Relaxed structures: FeCo2Al4

In FeCo2Al4, every Co atom was replaced by Ni, Rh or Ir. Each began in the structure of FeCo2Al4, and the atoms and the lattice relaxed within its symmetry.

FeCo2Al4 (I4/mmm), spin-polarized, relaxed in r2SCAN-L (VASP):
{"group": "I4/mmm", "cell": {"a": 5.642, "c": 5.655}, "sites": [["Al", "8f", 0.25, 0.25, 0.25], ["Co", "4c", 0, 0.5, 0], ["Fe", "2a", 0, 0, 0]]}

FeNi2Al4 (I4/mmm), spin-polarized, relaxed in PBEsol (VASP):
{"group": "I4/mmm", "cell": {"a": 5.562, "c": 5.897}, "sites": [["Al", "8f", 0.25, 0.25, 0.25], ["Fe", "2a", 0, 0, 0], ["Ni", "4c", 0, 0.5, 0]]}

FeNi2Al4 (I4/mmm), spin-polarized, relaxed in r2SCAN-L (VASP):
{"group": "I4/mmm", "cell": {"a": 5.637, "c": 5.819}, "sites": [["Al", "8f", 0.25, 0.25, 0.25], ["Fe", "2a", 0, 0, 0], ["Ni", "4c", 0, 0.5, 0]]}

FeRh2Al4 (I4/mmm), relaxed in PBEsol (VASP):
{"group": "I4/mmm", "cell": {"a": 5.788, "c": 5.869}, "sites": [["Al", "8f", 0.25, 0.25, 0.25], ["Fe", "2a", 0, 0, 0], ["Rh", "4c", 0, 0.5, 0]]}

FeRh2Al4 (I4/mmm), relaxed in r2SCAN-L (VASP):
{"group": "I4/mmm", "cell": {"a": 5.806, "c": 5.896}, "sites": [["Al", "8f", 0.25, 0.25, 0.25], ["Fe", "2a", 0, 0, 0], ["Rh", "4c", 0, 0.5, 0]]}

FeIr2Al4 (I4/mmm), relaxed in PBEsol (VASP):
{"group": "I4/mmm", "cell": {"a": 5.838, "c": 5.859}, "sites": [["Al", "8f", 0.25, 0.25, 0.25], ["Fe", "2a", 0, 0, 0], ["Ir", "4c", 0, 0.5, 0]]}

FeIr2Al4 (I4/mmm), relaxed in r2SCAN-L (VASP):
{"group": "I4/mmm", "cell": {"a": 5.848, "c": 5.889}, "sites": [["Al", "8f", 0.25, 0.25, 0.25], ["Fe", "2a", 0, 0, 0], ["Ir", "4c", 0, 0.5, 0]]}

FeIr2Al4 (I4/mmm), held on the lattice of FeCo2Al4, spin-polarized, relaxed in r2SCAN (VASP):
{"group": "I4/mmm", "cell": {"a": 5.638, "c": 5.727}, "sites": [["Al", "8f", 0.25, 0.25, 0.25], ["Fe", "2a", 0, 0, 0], ["Ir", "4c", 0, 0.5, 0]]}

FeIr2Al4 (I4/mmm), held on the lattice of FeCo2Al4, spin-polarized, relaxed in PBEsol (VASP):
{"group": "I4/mmm", "cell": {"a": 5.617, "c": 5.642}, "sites": [["Al", "8f", 0.25, 0.25, 0.25], ["Fe", "2a", 0, 0, 0], ["Ir", "4c", 0, 0.5, 0]]}

FeIr2Al4 (I4/mmm), held on the lattice of FeCo2Al4, spin-polarized, relaxed in r2SCAN-L (VASP):
{"group": "I4/mmm", "cell": {"a": 5.642, "c": 5.655}, "sites": [["Al", "8f", 0.25, 0.25, 0.25], ["Fe", "2a", 0, 0, 0], ["Ir", "4c", 0, 0.5, 0]]}
